Computed properties of ScTiAu2 (Pmm2)

This crystal was derived from TiAu (Pmma) by making a 1 + 1 superlattice of Ti and Sc (100) planes.

The geometry is from PBEsol (our DFT code, 420 eV cutoff) under symmetry constraints. Values from the hybrid HSE06 (our DFT code) and the machine-learned potential SevenNet-l3i5 follow a separate relaxation.

Computing times, on virtual CPUs of a shared AMD EPYC server
Method | k-points | One run
PBEsol (our DFT code) | 13×8×8 | 1.8 min on 1 CPU
r2SCAN (our DFT code) | 13×8×8 | 1.8 min on 1 CPU
rMS-RPBEl (VASP) | 13×8×8 | not given
HSE06 (our DFT code) | 12×8×8 | 2 min on 8 CPUs
HSEsol (our DFT code) | 12×8×8 | 2 min on 8 CPUs
SevenNet-l3i5 | n/a | under 1 s on 1 CPU
PBEsol+DMFT (w2dynamics) | 12×8×8 | not given
One run is the wall time to compute the 4-atom cell from scratch, at fixed geometry with those k-points, plus any analysis of its bands, orbitals and charges, which differs between methods. DMFT's k-points and times are for primitive cells, which can have fewer atoms, and one run covers its bands and all the iterations of its loop.

HSE06 tends to make a metal's bands too wide and its moments too large, so a GGA is often nearer to measurement. Bulk ScTiAu2 (1 + 1 superlattice) was computed with parallel spins. At its relaxed geometry under PBEsol, one antiparallel start ends within 15 meV per magnetic atom, so the true order is left open.

data_ScTiAu2
_symmetry_space_group_name_H-M 'Pmm2'
_symmetry_Int_Tables_number 25
_cell_length_a 3.077
_cell_length_b 4.642
_cell_length_c 4.912
_cell_angle_alpha 90
_cell_angle_beta 90
_cell_angle_gamma 90
loop_
_atom_site_label
_atom_site_fract_x
_atom_site_fract_y
_atom_site_fract_z
Sc1 0 0 0.7931
Ti1 0 0.5 0.2134
Au1 0.5 0 0.3073
Au2 0.5 0.5 0.6861

At 0 K, PBEsol finds no imaginary vibration at the zone centre, though the hybrid HSEsol in our DFT code finds almost no stiffness against one strain.

Formation energy (eV/atom): PBEsol gives −0.589, HSE06 gives −0.606, SevenNet-l3i5 gives −0.592
Spin moment per atom (μB): PBEsol gives 0.12, HSE06 gives 0.23
Volume per atom (Å³): PBEsol gives 17.54, HSE06 gives 18.17, SevenNet-l3i5 gives 18.60
Bulk modulus (GPa): PBEsol gives 128, HSE06 gives 119, SevenNet-l3i5 gives 109

It has no band gap in PBEsol, and the states at the Fermi level are mainly Ti d and Sc d. It has none in HSE06 or HSEsol either. r2SCAN in our DFT code disagrees on the spin moment per atom, giving 0.40 μB. Dynamical mean-field theory (PBEsol+DMFT in w2dynamics; U = 3.7 eV and J = 0.57 eV on Ti d) describes the paramagnet at 600 K. Such results depend on U and J. The paramagnet is a Fermi liquid. It has a mass enhancement of 1.4 and no large unscreened d moment.